Relaxed structures: TiAl5

Films of TiAl5 were cut with (010) or (100) faces. Each has the bulk's composition, and bare surfaces. Indices refer to the conventional cell of the ordered crystal (C2/m). On the cubic axes of the simpler crystal in which Al and Ti aren't told apart, (010) is of the type {110} and (100) is of the type {111}. The in-plane lattice was held at the bulk's, and all atoms relaxed.

TiAl5 (C2/m), relaxed in r2SCAN (our DFT code):
{"group": "C2/m", "cell": {"a": 5.01, "b": 8.491, "c": 4.843, "beta": 111.14}, "sites": [["Al", "2d", 0, 0.5, 0.5], ["Al", "4g", 0, 0.3353, 0], ["Al", "4h", 0, 0.1641, 0.5], ["Ti", "2a", 0, 0, 0]]}

TiAl5 (C2/m), relaxed in PBEsol (GPAW):
{"group": "C2/m", "cell": {"a": 5.016, "b": 8.53, "c": 4.836, "beta": 111.07}, "sites": [["Al", "2d", 0, 0.5, 0.5], ["Al", "4g", 0, 0.3348, 0], ["Al", "4h", 0, 0.1628, 0.5], ["Ti", "2a", 0, 0, 0]]}

The (010) surface of TiAl5 (C2/m), 12.8 Å film, relaxed in r2SCAN (our DFT code):
18
Lattice="4.8453 0.0004 0 -1.8137 4.6734 0 0 0 24.3446" pbc="T T F"
Al 0 0 6.707
Al 1.516 2.337 6.665
Al 2.423 0 7.874
Ti -0.907 2.337 7.884
Al 1.516 2.337 9.339
Al 0 0 9.376
Al 2.423 0 10.769
Al -0.907 2.337 10.775
Ti 0 0 12.172
Al 1.516 2.337 12.172
Al 2.423 0 13.576
Al -0.907 2.337 13.569
Al 0 0 14.968
Al 1.516 2.337 15.005
Al 2.423 0 16.47
Ti -0.907 2.337 16.46
Al 0 0 17.638
Al 1.516 2.337 17.68

The (010) surface of TiAl5 (C2/m), 12.8 Å film, relaxed in PBEsol (GPAW):
18
Lattice="4.8363 0.0043 0 -1.8066 4.6786 0 0 0 24.3446" pbc="T T F"
Al 1.515 2.341 6.625
Al 0 0 6.677
Al 2.418 0.002 7.861
Ti -0.903 2.339 7.863
Al 1.515 2.341 9.31
Al 0 0 9.366
Al 2.418 0.002 10.773
Al -0.903 2.339 10.763
Ti 0 0 12.172
Al 1.515 2.341 12.172
Al 2.418 0.002 13.571
Al -0.903 2.339 13.582
Al 0 0 14.979
Al 1.515 2.341 15.034
Al 2.418 0.002 16.483
Ti -0.903 2.339 16.482
Al 0 0 17.668
Al 1.515 2.341 17.72

The (100) surface of TiAl5 (C2/m), 11.7 Å film, relaxed in r2SCAN (our DFT code):
30
Lattice="8.4873 0 0 0 4.8453 0 0 0 22.3678" pbc="T T F"
Al 0 1.415 6.537
Al 2.849 1.529 6.515
Al 5.638 1.529 6.515
Al 1.46 3.9 6.561
Al 7.027 3.9 6.561
Ti 4.244 3.956 6.551
Al 4.244 0.609 8.84
Ti 0 3.02 8.827
Al 1.386 0.608 8.88
Al 7.102 0.608 8.88
Al 2.859 3.023 8.856
Al 5.628 3.023 8.856
Al 1.4 2.124 11.184
Ti 4.244 2.124 11.184
Al 7.088 2.124 11.184
Al 0 4.547 11.184
Al 2.865 4.547 11.184
Al 5.622 4.547 11.184
Ti 0 1.228 13.541
Al 2.859 1.225 13.512
Al 5.628 1.225 13.512
Al 1.386 3.64 13.488
Al 4.244 3.639 13.527
Al 7.102 3.64 13.488
Al 1.46 0.348 15.806
Ti 4.244 0.292 15.817
Al 7.027 0.348 15.806
Al 0 2.833 15.831
Al 2.849 2.719 15.853
Al 5.638 2.719 15.853

The (100) surface of TiAl5 (C2/m), 11.7 Å film, relaxed in PBEsol (GPAW):
30
Lattice="8.5303 0 0 0 4.8363 0 0 0 22.3678" pbc="T T F"
Al 0 1.415 6.521
Al 2.872 1.516 6.488
Al 5.659 1.516 6.488
Al 1.473 3.886 6.555
Ti 4.265 3.943 6.56
Al 7.057 3.886 6.555
Al 4.265 0.606 8.837
Ti 0 3.01 8.818
Al 1.381 0.601 8.876
Al 7.149 0.601 8.876
Al 2.871 3.011 8.854
Al 5.659 3.011 8.854
Al 1.41 2.12 11.184
Ti 4.265 2.12 11.184
Al 7.12 2.12 11.184
Al 0 4.538 11.184
Al 2.889 4.538 11.184
Al 5.641 4.538 11.184
Ti 0 1.23 13.55
Al 2.871 1.229 13.514
Al 5.659 1.229 13.514
Al 1.381 3.639 13.492
Al 4.265 3.634 13.531
Al 7.149 3.639 13.492
Ti 4.265 0.297 15.808
Al 1.473 0.355 15.812
Al 7.057 0.355 15.812
Al 0 2.825 15.846
Al 2.872 2.724 15.88
Al 5.659 2.724 15.88
